Relaxed structures: BaSrRu2O6

In BaSrRu2O6, every Ru atom was replaced by Ti, Nb or Ta. Each began in the structure of BaSrRu2O6, and the atoms and the lattice relaxed within its symmetry.

BaSrNb2O6 (P4/mmm), relaxed in PBE (VASP):
{"group": "P4/mmm", "cell": {"a": 4.096, "c": 8.189}, "sites": [["Ba", "1c", 0.5, 0.5, 0], ["Nb", "2g", 0, 0, 0.2541], ["O", "1a", 0, 0, 0], ["O", "1b", 0, 0, 0.5], ["O", "4i", 0, 0.5, 0.2572], ["Sr", "1d", 0.5, 0.5, 0.5]]}

BaSrTa2O6 (P4/mmm), relaxed in PBE (VASP):
{"group": "P4/mmm", "cell": {"a": 4.098, "c": 8.192}, "sites": [["Ba", "1c", 0.5, 0.5, 0], ["O", "1a", 0, 0, 0], ["O", "1b", 0, 0, 0.5], ["O", "4i", 0, 0.5, 0.257], ["Sr", "1d", 0.5, 0.5, 0.5], ["Ta", "2g", 0, 0, 0.2535]]}

BaSrNb2O6 (P4/mmm), held on the lattice of BaSrRu2O6, relaxed in PBE (VASP):
{"group": "P4/mmm", "cell": {"a": 4.01, "c": 8.012}, "sites": [["Ba", "1c", 0.5, 0.5, 0], ["Nb", "2g", 0, 0, 0.2535], ["O", "1a", 0, 0, 0], ["O", "1b", 0, 0, 0.5], ["O", "4i", 0, 0.5, 0.2575], ["Sr", "1d", 0.5, 0.5, 0.5]]}
